Relaxed structures: MgZn4SeTe4

In MgZn4SeTe4, every Zn atom was replaced by Cd or Hg. Each began in the structure of MgZn4SeTe4, and the atoms and the lattice relaxed within its symmetry.

MgZn4SeTe4 (Imm2), relaxed in r2SCAN (our DFT code):
{"group": "Imm2", "cell": {"a": 4.304, "b": 4.306, "c": 30.545}, "sites": [["Mg", "2b", 0, 0.5, 0.2969], ["Se", "2a", 0, 0, 0.1473], ["Te", "2a", 0, 0, 0.3537], ["Te", "2a", 0, 0, 0.5546], ["Te", "2a", 0, 0, 0.7402], ["Te", "2a", 0, 0, 0.9543], ["Zn", "2b", 0, 0.5, 0.1045], ["Zn", "2b", 0, 0.5, 0.5045], ["Zn", "2b", 0, 0.5, 0.6902], ["Zn", "2b", 0, 0.5, 0.904]]}

MgZn4SeTe4 (Imm2), relaxed in PBEsol (our DFT code):
{"group": "Imm2", "cell": {"a": 4.272, "b": 4.274, "c": 30.382}, "sites": [["Mg", "2b", 0, 0.5, 0.2969], ["Se", "2a", 0, 0, 0.147], ["Te", "2a", 0, 0, 0.3543], ["Te", "2a", 0, 0, 0.5545], ["Te", "2a", 0, 0, 0.7397], ["Te", "2a", 0, 0, 0.9545], ["Zn", "2b", 0, 0.5, 0.1043], ["Zn", "2b", 0, 0.5, 0.5046], ["Zn", "2b", 0, 0.5, 0.6899], ["Zn", "2b", 0, 0.5, 0.9044]]}

MgZn4SeTe4 (Imm2), relaxed in LDA (SIESTA):
{"group": "Imm2", "cell": {"a": 4.274, "b": 4.275, "c": 30.158}, "sites": [["Mg", "2a", 0, 0, 0.2967], ["Se", "2b", 0, 0.5, 0.1473], ["Te", "2b", 0, 0.5, 0.3537], ["Te", "2b", 0, 0.5, 0.5549], ["Te", "2b", 0, 0.5, 0.7398], ["Te", "2b", 0, 0.5, 0.9543], ["Zn", "2a", 0, 0, 0.105], ["Zn", "2a", 0, 0, 0.5046], ["Zn", "2a", 0, 0, 0.6899], ["Zn", "2a", 0, 0, 0.9038]]}

MgCd4SeTe4 (Imm2), relaxed in PBEsol (our DFT code):
{"group": "Imm2", "cell": {"a": 4.533, "b": 4.534, "c": 31.847}, "sites": [["Cd", "2a", 0, 0, 0.106], ["Cd", "2a", 0, 0, 0.5029], ["Cd", "2a", 0, 0, 0.6948], ["Cd", "2a", 0, 0, 0.8994], ["Mg", "2a", 0, 0, 0.2969], ["Se", "2b", 0, 0.5, 0.1504], ["Te", "2b", 0, 0.5, 0.3475], ["Te", "2b", 0, 0.5, 0.5545], ["Te", "2b", 0, 0.5, 0.7465], ["Te", "2b", 0, 0.5, 0.9511]]}

MgCd4SeTe4 (Imm2), relaxed in LDA (SIESTA):
{"group": "Imm2", "cell": {"a": 4.497, "b": 4.498, "c": 31.54}, "sites": [["Cd", "2b", 0, 0.5, 0.1059], ["Cd", "2b", 0, 0.5, 0.503], ["Cd", "2b", 0, 0.5, 0.6945], ["Cd", "2b", 0, 0.5, 0.8997], ["Mg", "2b", 0, 0.5, 0.2969], ["Se", "2a", 0, 0, 0.1502], ["Te", "2a", 0, 0, 0.3478], ["Te", "2a", 0, 0, 0.5545], ["Te", "2a", 0, 0, 0.7461], ["Te", "2a", 0, 0, 0.9514]]}

MgHg4SeTe4 (Imm2), relaxed in LDA (SIESTA):
{"group": "Imm2", "cell": {"a": 4.538, "b": 4.542, "c": 31.44}, "sites": [["Hg", "2a", 0, 0, 0.1059], ["Hg", "2a", 0, 0, 0.5027], ["Hg", "2a", 0, 0, 0.6957], ["Hg", "2a", 0, 0, 0.8989], ["Mg", "2a", 0, 0, 0.2969], ["Se", "2b", 0, 0.5, 0.1506], ["Te", "2b", 0, 0.5, 0.3473], ["Te", "2b", 0, 0.5, 0.5544], ["Te", "2b", 0, 0.5, 0.7468], ["Te", "2b", 0, 0.5, 0.9509]]}

MgCd4SeTe4 (Imm2), held on the lattice of MgZn4SeTe4, relaxed in r2SCAN (our DFT code):
{"group": "Imm2", "cell": {"a": 4.304, "b": 4.306, "c": 30.547}, "sites": [["Cd", "2b", 0, 0.5, 0.1069], ["Cd", "2b", 0, 0.5, 0.5027], ["Cd", "2b", 0, 0.5, 0.6954], ["Cd", "2b", 0, 0.5, 0.8983], ["Mg", "2b", 0, 0.5, 0.2968], ["Se", "2a", 0, 0, 0.1511], ["Te", "2a", 0, 0, 0.3458], ["Te", "2a", 0, 0, 0.5548], ["Te", "2a", 0, 0, 0.7478], ["Te", "2a", 0, 0, 0.9505]]}

MgCd4SeTe4 (Imm2), held on the lattice of MgZn4SeTe4, relaxed in PBEsol (our DFT code):
{"group": "Imm2", "cell": {"a": 4.272, "b": 4.274, "c": 30.382}, "sites": [["Cd", "2b", 0, 0.5, 0.1067], ["Cd", "2b", 0, 0.5, 0.5027], ["Cd", "2b", 0, 0.5, 0.6952], ["Cd", "2b", 0, 0.5, 0.8986], ["Mg", "2b", 0, 0.5, 0.2968], ["Se", "2a", 0, 0, 0.1509], ["Te", "2a", 0, 0, 0.3463], ["Te", "2a", 0, 0, 0.5546], ["Te", "2a", 0, 0, 0.7474], ["Te", "2a", 0, 0, 0.9506]]}

MgCd4SeTe4 (Imm2), held on the lattice of MgZn4SeTe4, relaxed in LDA (SIESTA):
{"group": "Imm2", "cell": {"a": 4.274, "b": 4.275, "c": 30.158}, "sites": [["Cd", "2a", 0, 0, 0.1065], ["Cd", "2a", 0, 0, 0.5028], ["Cd", "2a", 0, 0, 0.6951], ["Cd", "2a", 0, 0, 0.8989], ["Mg", "2a", 0, 0, 0.2968], ["Se", "2b", 0, 0.5, 0.1507], ["Te", "2b", 0, 0.5, 0.3465], ["Te", "2b", 0, 0.5, 0.5546], ["Te", "2b", 0, 0.5, 0.7472], ["Te", "2b", 0, 0.5, 0.9508]]}
